Relaxed structures: Ga5AlP6

One point defect at a time was put into Ga5AlP6: P vacancy (site 5 of 6); Ga vacancy (site 4 of 5). The perfect cell has 36 atoms. Its lattice was held, and the atoms relaxed.

A neutral P vacancy (site 5 of 6) in Ga5AlP6 (P3m1), 36-atom cell, spin-polarized, relaxed in PBEsol (VASP):
{"group": "P31m", "cell": {"a": 6.667, "c": 18.84}, "sites": [["Al", "3c", 0, 0.3069, 0.8277], ["Ga", "1a", 0, 0, 0.1655], ["Ga", "1a", 0, 0, 0.682], ["Ga", "2b", "1/3", "2/3", 0.166], ["Ga", "2b", "1/3", "2/3", 0.667], ["Ga", "3c", 0, 0.3336, 0.3344], ["Ga", "3c", 0, 0.6663, 0.9973], ["Ga", "3c", 0, 0.6705, 0.5029], ["P", "1a", 0, 0, 0.2918], ["P", "2b", "1/3", "2/3", 0.2918], ["P", "2b", "1/3", "2/3", 0.7917], ["P", "3c", 0, 0.3298, 0.9541], ["P", "3c", 0, 0.3352, 0.4603], ["P", "3c", 0, 0.6656, 0.1232], ["P", "3c", 0, 0.6726, 0.6289]]}

A neutral Ga vacancy (site 4 of 5) in Ga5AlP6 (P3m1), 36-atom cell, relaxed in PBEsol (VASP):
{"group": "P31m", "cell": {"a": 6.667, "c": 18.84}, "sites": [["Al", "3c", 0, 0.6662, 0.8308], ["Ga", "1a", 0, 0, 0.0006], ["Ga", "2b", "1/3", "2/3", 0.0006], ["Ga", "2b", "1/3", "2/3", 0.498], ["Ga", "3c", 0, 0.3238, 0.6611], ["Ga", "3c", 0, 0.3342, 0.1692], ["Ga", "3c", 0, 0.6699, 0.339], ["P", "1a", 0, 0, 0.1269], ["P", "1a", 0, 0, 0.6102], ["P", "2b", "1/3", "2/3", 0.1264], ["P", "2b", "1/3", "2/3", 0.6234], ["P", "3c", 0, 0.3316, 0.7885], ["P", "3c", 0, 0.3343, 0.2949], ["P", "3c", 0, 0.6663, 0.958], ["P", "3c", 0, 0.6956, 0.4637]]}
